Relaxed structures: TiMoRu6

In TiMoRu6, every Mo atom was replaced by Nb or W. Each began in the structure of TiMoRu6, and the atoms and the lattice relaxed within its symmetry.

TiNbRu6 (P4/mmm), relaxed in PBEsol (VASP):
{"group": "P4/mmm", "cell": {"a": 3.835, "c": 7.626}, "sites": [["Nb", "1b", 0, 0, 0.5], ["Ru", "1c", 0.5, 0.5, 0], ["Ru", "1d", 0.5, 0.5, 0.5], ["Ru", "4i", 0, 0.5, 0.2465], ["Ti", "1a", 0, 0, 0]]}
